Computed properties of Al7P2N3Sb2 (Cm)

This crystal was modelled from Ga7P2As3Sb2 (Cm; itself made from GaAs by substitution) by replacing Ga by Al, then replacing As by N.

How was it computed?
r2SCAN: meta-GGA DFT (VASP), gave the structure
PBEsol: plane-wave DFT (VASP), relaxed for itself
PET-MAD-S 1.6: machine-learned potential, relaxed for itself

Computing times, on virtual CPUs of a shared Intel Xeon server
Method | k-points | One run
r2SCAN (VASP) | 8×6×8 | not given
r2SCAN (GPAW) | 8×6×8 | 63 min on 8 CPUs
PBEsol (VASP) | 8×6×8 | not given
OFR2 (VASP) | 8×6×8 | not given
HSE06 (VASP) | 5×3×5 | not given
PET-MAD-S 1.6 | n/a | under 1 s on 1 CPU
One run is the wall time to compute the 14-atom cell from scratch, at fixed geometry with those k-points, plus any analysis of its bands, orbitals and charges, which differs between methods.

The formation energy's elemental references include orthorhombic P. The density of states is a broadened average over interpolated bands, and can be 20% or more from the value at the Fermi level itself.

Where are the atoms?
The crystal is monoclinic (Cm). Its primitive cell in POSCAR format:
Al7P2N3Sb2
1.0
0 3.5341 0
-1.0384 0 5.1024
12.1492 -1.7671 5.0921
P Al N Sb
2 7 3 2
Direct
0.2168 0.5368 0.4336
0.3515 0.4186 0.703
0.0028 0.0815 0.0055
0.5789 0.2962 0.1579
0.1516 0.9145 0.3033
0.7115 0.2496 0.423
0.2823 0.7862 0.5647
0.8318 0.1636 0.6636
0.4414 0.4683 0.8828
0.5075 0.2372 0.0151
0.6502 0.0954 0.3003
0.7752 0.9856 0.5504
0.0749 0.6703 0.1499
0.9236 0.8462 0.8471

What does the calculation predict?
Formation energy (eV/atom): r2SCAN gives −0.626, PBEsol gives −0.532, PET-MAD-S 1.6 gives −0.608
Volume per atom (Å³): r2SCAN gives 16.98, PBEsol gives 16.91, PET-MAD-S 1.6 gives 16.95
Bulk modulus (GPa): PET-MAD-S 1.6 gives 102
Density of states within 0.4 eV of E_F (states/eV per atom): r2SCAN gives 0.12, PBEsol gives 0.14

It has no band gap in r2SCAN.

What is known of its stability?
At 0 K, PET-MAD-S 1.6 finds no imaginary vibration in a supercell of 56 atoms.